LiLa2AuO2Se2 (P-4m2)

LiLa2AuO2Se2 was derived from LiLa2CuO2S2 (P-4m2) by replacing S by Se, then replacing Cu by Au.

We optimised the atoms and lattice with plane-wave r2SCAN in our DFT code, keeping the symmetry. We then ran the hybrid HSE06 (our DFT code) on the result. For comparison we relaxed it with PBEsol (our DFT code) and the machine-learned potential MACE-MPA-0.

Computing times, on virtual CPUs of a shared AMD EPYC server
Method | k-points | One run
r2SCAN (our DFT code) | 6×6×3 | 35 s on 1 CPU
PBEsol (our DFT code) | 6×6×3 | 25 s on 1 CPU
r2SCAN+D3(BJ)-ATM (our DFT code) | 6×6×3 | 20 s on 1 CPU
MGGAC (VASP) | 6×6×3 | not given
ωB97X (VASP) | 3×3×2 | not given
HSE06 (our DFT code) | 3×3×2 | 36 s on 1 CPU
MACE-MPA-0 | n/a | under 1 s on 1 CPU
One run is the wall time to compute the 8-atom cell from scratch, at fixed geometry with those k-points, plus any analysis of its bands, orbitals and charges, which differs between methods.

data_LiLa2AuO2Se2
_symmetry_space_group_name_H-M 'P-4m2'
_symmetry_Int_Tables_number 115
_cell_length_a 4.124
_cell_length_b 4.124
_cell_length_c 9.11
_cell_angle_alpha 90
_cell_angle_beta 90
_cell_angle_gamma 90
loop_
_atom_site_label
_atom_site_fract_x
_atom_site_fract_y
_atom_site_fract_z
Li1 0 0 0
O1 0.5 0.5 0.5
O2 0 0 0.5
Se1 0.5 0 0.1846
Au1 0.5 0.5 0
La1 0 0.5 0.3674

La has 4 O at 2.39 Å.

Property | r2SCAN | HSE06 | PBEsol | MACE-MPA-0
Band gap (eV) | 1.60 | 2.16 | 1.22 | n/a
Formation energy (eV/atom) | −2.401 | n/a | −2.215 | −2.273
Volume per atom (Å³) | 19.37 | n/a | 18.62 | 19.41
Bulk modulus (GPa) | n/a | n/a | 75 | 68
Harmonic-mean electron mass (m_e) | 0.292 | n/a | 0.246 | n/a
Harmonic-mean hole mass (m_e) | 0.56 | n/a | 0.45 | n/a

In r2SCAN the gap is direct; the valence edge is mainly Se p and Au d. ωB97X typically makes a semiconductor's gap 4.2 eV too wide. The hybrid ωB97X in the program VASP disagrees on the band gap, giving 6.91 eV.

At 0 K, r2SCAN finds a vibration that is very soft or unstable, though PBEsol finds no imaginary vibration at the zone centre.